Relaxed structures: Ga5P3Sb2

Films of Ga5P3Sb2 were cut with (010) or (100) faces. Each has the bulk's composition, and bare surfaces. Indices refer to the conventional cell of the ordered crystal (Imm2). The in-plane lattice was held at the bulk's, and all atoms relaxed.

Ga5P3Sb2 (Imm2), relaxed in r2SCAN+D3(BJ):
{"group": "Imm2", "cell": {"a": 4.025, "b": 20.208, "c": 5.66}, "sites": [["Ga", "2a", 0, 0, 0.9822], ["Ga", "4d", 0, 0.1891, 0.0306], ["Ga", "4d", 0, 0.4094, 0.9814], ["P", "2b", 0, 0.5, 0.2466], ["P", "4d", 0, 0.0907, 0.2495], ["Sb", "4d", 0, 0.3035, 0.2491]]}

The (010) surface of Ga5P3Sb2 (Imm2), 10.1 Å film, relaxed in HSE06:
10
Lattice="5.7 0 0 0 4.0509 0 0 0 20.9603" pbc="T T F"
Sb 4.355 0 6.184
Ga 3.008 2.025 7.042
Ga 5.638 0 8.548
P 1.299 2.025 8.623
P 4.201 0 10.48
Ga 2.823 2.025 10.48
P 1.299 2.025 12.337
Ga 5.638 0 12.412
Ga 3.008 2.025 13.918
Sb 4.355 0 14.776

The (010) surface of Ga5P3Sb2 (Imm2), 10.1 Å film, relaxed in PBEsol:
10
Lattice="5.669 0 0 0 4.0325 0 0 0 20.9603" pbc="T T F"
Sb 4.341 0 6.202
Ga 3.003 2.016 7.08
Ga 5.601 0 8.563
P 1.282 2.016 8.635
P 4.17 0 10.48
Ga 2.806 2.016 10.48
P 1.282 2.016 12.325
Ga 5.601 0 12.397
Ga 3.003 2.016 13.88
Sb 4.341 0 14.758

The (010) surface of Ga5P3Sb2 (Imm2), 10.1 Å film, relaxed in r2SCAN:
10
Lattice="5.689 0 0 0 4.0451 0 0 0 20.9603" pbc="T T F"
Sb 4.345 0 6.193
Ga 3.003 2.023 7.051
Ga 5.628 0 8.555
P 1.297 2.023 8.626
P 4.192 0 10.48
Ga 2.817 2.023 10.48
P 1.297 2.023 12.335
Ga 5.628 0 12.405
Ga 3.003 2.023 13.909
Sb 4.345 0 14.768

The (010) surface of Ga5P3Sb2 (Imm2), 10.1 Å film, relaxed in r2SCAN+D3(BJ):
10
Lattice="5.6607 0 0 0 4.0245 0 0 0 20.9603" pbc="T T F"
Sb 4.331 0 6.197
Ga 2.987 2.012 7.058
Ga 5.597 0 8.561
P 1.289 2.012 8.632
P 4.168 0 10.48
Ga 2.802 2.012 10.48
P 1.289 2.012 12.328
Ga 5.597 0 12.399
Ga 2.987 2.012 13.902
Sb 4.331 0 14.763

The (100) surface of Ga5P3Sb2 (Imm2), 8.1 Å film, relaxed in HSE06:
40
Lattice="5.7 0 0 0 20.3369 0 0 0 19.0494" pbc="T T F"
Sb 1.369 3.988 5.998
Sb 1.369 16.349 5.998
P 1.465 0 6.447
P 1.424 8.322 6.391
P 1.424 12.015 6.391
Ga 2.43 6.268 6.856
Ga 2.43 14.069 6.856
Ga 2.663 1.921 7.015
Ga 2.663 18.416 7.015
Ga 2.688 10.168 7.057
Ga 0.043 3.878 8.318
Ga 0.043 16.459 8.318
Ga 0.18 0 8.437
Ga 0.235 8.29 8.443
Ga 0.235 12.047 8.443
Sb 4.401 6.143 8.54
Sb 4.401 14.194 8.54
P 4.42 1.911 8.572
P 4.446 10.168 8.607
P 4.42 18.426 8.572
P 1.596 0 10.442
Sb 1.551 4.025 10.51
P 1.57 8.258 10.477
P 1.57 12.079 10.477
Sb 1.551 16.312 10.51
Ga 3.085 1.879 10.607
Ga 3.03 10.168 10.613
Ga 3.085 18.458 10.607
Ga 2.892 6.29 10.731
Ga 2.892 14.047 10.731
Ga 5.538 0 11.993
Ga 5.513 8.248 12.034
Ga 5.513 12.089 12.034
Ga 5.28 3.9 12.193
Ga 5.28 16.437 12.193
P 4.315 10.168 12.602
P 4.274 1.846 12.658
P 4.274 18.491 12.658
Sb 4.219 6.18 13.052
Sb 4.219 14.156 13.052

The (100) surface of Ga5P3Sb2 (Imm2), 8.1 Å film, relaxed in PBEsol:
40
Lattice="5.669 0 0 0 20.244 0 0 0 19.0494" pbc="T T F"
Sb 1.354 3.967 6.011
Sb 1.354 16.277 6.011
P 1.446 0 6.45
P 1.408 8.291 6.387
P 1.408 11.953 6.387
Ga 2.401 6.242 6.881
Ga 2.401 14.002 6.881
Ga 2.64 1.911 7.043
Ga 2.64 18.333 7.043
Ga 2.674 10.122 7.074
Ga 0.052 3.85 8.332
Ga 0.052 16.394 8.332
Ga 0.188 0 8.447
Ga 0.246 8.256 8.445
Ga 0.246 11.988 8.445
Sb 4.387 6.113 8.537
Sb 4.387 14.131 8.537
P 4.402 1.897 8.584
P 4.43 10.122 8.613
P 4.402 18.347 8.584
P 1.595 0 10.437
Sb 1.552 4.009 10.512
P 1.567 8.225 10.465
P 1.567 12.019 10.465
Sb 1.552 16.235 10.512
Ga 3.081 1.866 10.605
Ga 3.022 10.122 10.603
Ga 3.081 18.378 10.605
Ga 2.887 6.272 10.717
Ga 2.887 13.972 10.717
Ga 5.508 0 11.975
Ga 5.474 8.211 12.006
Ga 5.474 12.033 12.006
Ga 5.235 3.88 12.168
Ga 5.235 16.364 12.168
P 4.281 10.122 12.6
P 4.243 1.831 12.662
P 4.243 18.413 12.662
Sb 4.189 6.155 13.038
Sb 4.189 14.089 13.038

The (100) surface of Ga5P3Sb2 (Imm2), 8.1 Å film, relaxed in r2SCAN:
40
Lattice="5.689 0 0 0 20.3046 0 0 0 19.0494" pbc="T T F"
Sb 1.362 3.98 6.005
Sb 1.362 16.325 6.005
P 1.421 8.309 6.398
P 1.421 11.996 6.398
P 1.463 0 6.46
Ga 2.422 6.259 6.854
Ga 2.422 14.046 6.854
Ga 2.66 1.917 7.018
Ga 2.66 18.388 7.018
Ga 2.684 10.152 7.054
Ga 0.045 3.868 8.33
Ga 0.045 16.437 8.33
Ga 0.179 0 8.446
Ga 0.236 8.279 8.446
Ga 0.236 12.026 8.446
Sb 4.394 6.133 8.529
Sb 4.394 14.172 8.529
P 4.412 1.906 8.572
P 4.438 10.152 8.601
P 4.412 18.398 8.572
P 1.593 0 10.449
Sb 1.549 4.019 10.52
P 1.568 8.246 10.477
P 1.568 12.059 10.477
Sb 1.549 16.285 10.52
Ga 3.08 1.874 10.603
Ga 3.024 10.152 10.603
Ga 3.08 18.431 10.603
Ga 2.889 6.285 10.719
Ga 2.889 14.02 10.719
Ga 5.528 0 11.995
Ga 5.504 8.236 12.031
Ga 5.504 12.069 12.031
Ga 5.267 3.893 12.195
Ga 5.267 16.411 12.195
P 4.307 10.152 12.589
P 4.266 1.843 12.652
P 4.266 18.461 12.652
Sb 4.207 6.172 13.044
Sb 4.207 14.132 13.044

The (100) surface of Ga5P3Sb2 (Imm2), 8.1 Å film, relaxed in r2SCAN+D3(BJ):
40
Lattice="5.6607 0 0 0 20.208 0 0 0 19.0494" pbc="T T F"
Sb 1.352 3.959 6
Sb 1.352 16.249 6
P 1.409 8.27 6.393
P 1.409 11.938 6.393
P 1.449 0 6.459
Ga 2.41 6.227 6.856
Ga 2.41 13.981 6.856
Ga 2.648 1.909 7.02
Ga 2.648 18.299 7.02
Ga 2.673 10.104 7.055
Ga 0.049 3.849 8.326
Ga 0.049 16.359 8.326
Ga 0.181 0 8.448
Ga 0.238 8.238 8.445
Ga 0.238 11.97 8.445
Sb 4.371 6.102 8.535
Sb 4.371 14.106 8.535
P 4.39 1.898 8.578
P 4.416 10.104 8.605
P 4.39 18.31 8.578
P 1.586 0 10.444
Sb 1.541 4.002 10.514
P 1.56 8.206 10.471
P 1.56 12.002 10.471
Sb 1.541 16.206 10.514
Ga 3.069 1.866 10.604
Ga 3.011 10.104 10.602
Ga 3.069 18.342 10.604
Ga 2.88 6.255 10.723
Ga 2.88 13.953 10.723
Ga 5.503 0 11.995
Ga 5.478 8.195 12.029
Ga 5.478 12.013 12.029
Ga 5.241 3.877 12.193
Ga 5.241 16.331 12.193
P 4.28 10.104 12.591
P 4.24 1.834 12.656
P 4.24 18.374 12.656
Sb 4.183 6.145 13.05
Sb 4.183 14.063 13.05
